Crystal record: NaAg2AlBr6 (Fm-3m)

This crystal was modelled from NaAg2AlF6 (Fm-3m) by replacing F by Br.

Method
Structure relaxed by HSE06 in the program VASP. Relaxed separately: r2SCAN (VASP) and the machine-learned potential PET-MAD-S 1.6.

Computing times, on virtual CPUs of a shared AMD EPYC server
Method | k-points | One run
HSE06 (VASP) | 3×3×3 | not given
r2SCAN (VASP) | 4×4×4 | not given
rSCAN (Quantum ESPRESSO) | 4×4×4 | 6.4 min on 6 CPUs
MS-B86bl (VASP) | 4×4×4 | not given
r2SCANh (VASP) | 3×3×3 | not given
PET-MAD-S 1.6 | n/a | under 1 s on 1 CPU
One run is the wall time to compute the 10-atom cell from scratch, at fixed geometry with those k-points, plus any analysis of its bands, orbitals and charges, which differs between methods. Semilocal runs correct the energies, forces and stresses of HSE06 (VASP) for a coarse k-mesh, and a single run's time leaves them out.

A machine-learned potential finds that this structure, once disturbed, distorts and gains at least 275 meV per atom. The formation energy's elemental references include the Br2 molecule. The HSE06 k-mesh is coarse, which can put its gap about 0.05 eV off.

Structure
The crystal is cubic (Fm-3m). Its primitive cell in POSCAR format:
NaAg2AlBr6
1.0
0 5.2531 5.2531
5.2531 0 5.2531
5.2531 5.2531 0
Br Na Al Ag
6 1 1 2
Direct
0.735 0.265 0.265
0.265 0.735 0.735
0.265 0.735 0.265
0.735 0.265 0.735
0.265 0.265 0.735
0.735 0.735 0.265
0 0 0
0.5 0.5 0.5
0.25 0.25 0.25
0.75 0.75 0.75

Na has 6 Br at 2.78 Å; Al has 6 Br at 2.47 Å.

Properties
Method | Band gap (eV) | Formation energy (eV/atom) | Volume per atom (Å³) | Harmonic-mean electron mass (m_e)
HSE06 | 2.11 | −0.792 | 28.99 | 0.348
r2SCAN | 1.35 | −0.845 | 28.03 | 0.334
PET-MAD-S 1.6 | n/a | −0.829 | 28.03 | n/a

In HSE06 the gap is nearly direct; the conduction edge is mainly Ag s. LDA in the program ABINIT disagrees on the band gap, giving 0.54 eV. PBEsol in the program GPAW disagrees on the band gap, giving 0.71 eV.

Stability
At 0 K, PET-MAD-S 1.6 finds it unstable, with imaginary vibration at the zone centre (down to 89i cm⁻¹).